Relaxed structures: ZrV2O6H2

One point defect at a time was put into a sheet of ZrV2O6H2: H vacancy; V vacancy. The perfect cell has 33 atoms. Its lattice was held, and the atoms relaxed.

A sheet of ZrV2O6H2, relaxed in PBE (VASP):
33
Lattice="-8.7152 -5.0317 0 8.7152 -5.0317 0 0 0 19.5123" pbc="T T F"
H 0 -6.709 6.475
H -2.905 -1.677 6.475
H 2.905 -1.677 6.475
V 0 -6.709 8.107
V -2.905 -1.677 8.107
V 2.905 -1.677 8.107
O 0 -8.346 8.55
O -4.393 -5.891 8.55
O -1.418 -5.891 8.55
O 1.418 -5.891 8.55
O 4.393 -5.891 8.55
O -2.905 -3.314 8.55
O 2.905 -3.314 8.55
O -1.488 -0.859 8.55
O 1.488 -0.859 8.55
Zr -2.905 -5.032 9.756
Zr 2.905 -5.032 9.756
Zr 0 0 9.756
O -2.905 -6.749 10.962
O 2.905 -6.749 10.962
O -7.228 -4.173 10.962
O -4.393 -4.173 10.962
O -1.418 -4.173 10.962
O 1.418 -4.173 10.962
O 4.393 -4.173 10.962
O 7.228 -4.173 10.962
O 0 -1.718 10.962
V -5.81 -3.354 11.405
V 0 -3.354 11.405
V 5.81 -3.354 11.405
H -5.81 -3.354 13.038
H 0 -3.354 13.038
H 5.81 -3.354 13.038

A neutral H vacancy in a sheet of ZrV2O6H2, 33-atom cell, spin-polarized, relaxed in PBE (VASP):
32
Lattice="-8.7152 -5.0317 0 8.7152 -5.0317 0 0 0 19.5123" pbc="T T F"
H -5.81 -6.69 6.469
H 0.016 -6.718 6.469
H -2.921 -1.687 6.469
V -5.81 -6.705 8.102
V 0.003 -6.711 8.102
V -2.908 -1.679 8.102
O -1.415 -5.892 8.535
O 2.905 -3.311 8.535
O -1.49 -0.86 8.535
O 0.002 -8.345 8.557
O -7.226 -5.89 8.557
O -4.394 -5.89 8.557
O 1.418 -5.893 8.557
O 4.393 -5.893 8.557
O -2.907 -3.313 8.557
Zr -2.9 -5.035 9.755
Zr 2.905 -5.026 9.755
Zr -0.005 -0.003 9.755
O -2.883 -6.752 10.964
O 2.905 -6.705 10.993
O -7.266 -4.195 10.993
O -4.354 -4.195 10.993
O -1.404 -4.19 10.964
O 1.426 -4.153 10.964
O 4.384 -4.153 10.964
O 7.215 -4.19 10.964
O -0.022 -1.72 10.964
V -5.81 -3.354 11.307
V 0 -3.354 11.41
V 5.81 -3.354 11.41
H 0 -3.354 13.045
H 5.81 -3.354 13.045

A neutral V vacancy in a sheet of ZrV2O6H2, 33-atom cell, spin-polarized, relaxed in PBE (VASP):
32
Lattice="-8.7152 -5.0317 0 8.7152 -5.0317 0 0 0 19.5123" pbc="T T F"
H -3.513 -2.19 6.516
H -5.536 -6.65 6.622
H -0.231 -6.402 6.595
V -3.164 -1.896 8.083
O -1.657 -1.003 8.143
V -5.767 -6.703 8.236
V -0.107 -6.638 8.206
O -0.053 -8.353 8.443
O -7.183 -5.778 8.533
O 1.303 -5.802 8.65
O 2.806 -3.324 8.601
O 4.234 -6.051 8.651
O -1.483 -5.917 8.801
O -3.05 -3.412 8.76
O -4.373 -6.019 8.863
Zr 8.428 -5.165 9.27
Zr 2.813 -5.001 9.852
Zr -2.995 -5.055 10.191
O 0.002 -1.608 10.73
O 7.297 -4.275 10.758
O 4.465 -4.233 10.921
O 2.586 -6.69 11.03
O -1.356 -4.074 11.1
O 1.481 -4.002 11.112
O 2.088 -7.869 11.303
O -2.779 -6.862 11.251
O -4.362 -4.308 11.277
V 5.917 -3.512 11.414
V 0.032 -3.166 11.419
H -5.185 -3.807 11.509
H 5.995 -3.788 13.02
H 0.007 -2.918 13.032
